Relaxed structures: HfO2

Biaxial strain was applied to HfO2 in the (001) plane. Positive strain is tensile. The atoms and the rest of the lattice relaxed, so that the only stress is the imposed one.

HfO2 (P42/nmc), -1.2% biaxial strain in the (001) plane, relaxed in PBEsol (GPAW):
{"group": "P4_2/nmc", "origin": 2, "cell": {"a": 3.528, "c": 5.17}, "sites": [["Hf", "2b", 0.25, 0.75, 0.75], ["O", "4d", 0.25, 0.25, 0.4572]]}

HfO2 (P42/nmc), -2.4% biaxial strain in the (001) plane, relaxed in PBEsol (GPAW):
{"group": "P4_2/nmc", "origin": 2, "cell": {"a": 3.485, "c": 5.204}, "sites": [["Hf", "2b", 0.25, 0.75, 0.75], ["O", "4d", 0.25, 0.25, 0.458]]}

HfO2 (P42/nmc), -3.6% biaxial strain in the (001) plane, relaxed in PBEsol (GPAW):
{"group": "P4_2/nmc", "origin": 2, "cell": {"a": 3.442, "c": 5.243}, "sites": [["Hf", "2b", 0.25, 0.75, 0.75], ["O", "4d", 0.25, 0.25, 0.4582]]}

HfO2 (P42/nmc), -3.6% biaxial strain in the (001) plane, other dimensions held, relaxed in PBEsol (GPAW):
{"group": "P4_2/nmc", "origin": 2, "cell": {"a": 3.442, "c": 5.141}, "sites": [["Hf", "2b", 0.25, 0.75, 0.75], ["O", "4d", 0.25, 0.25, 0.4651]]}
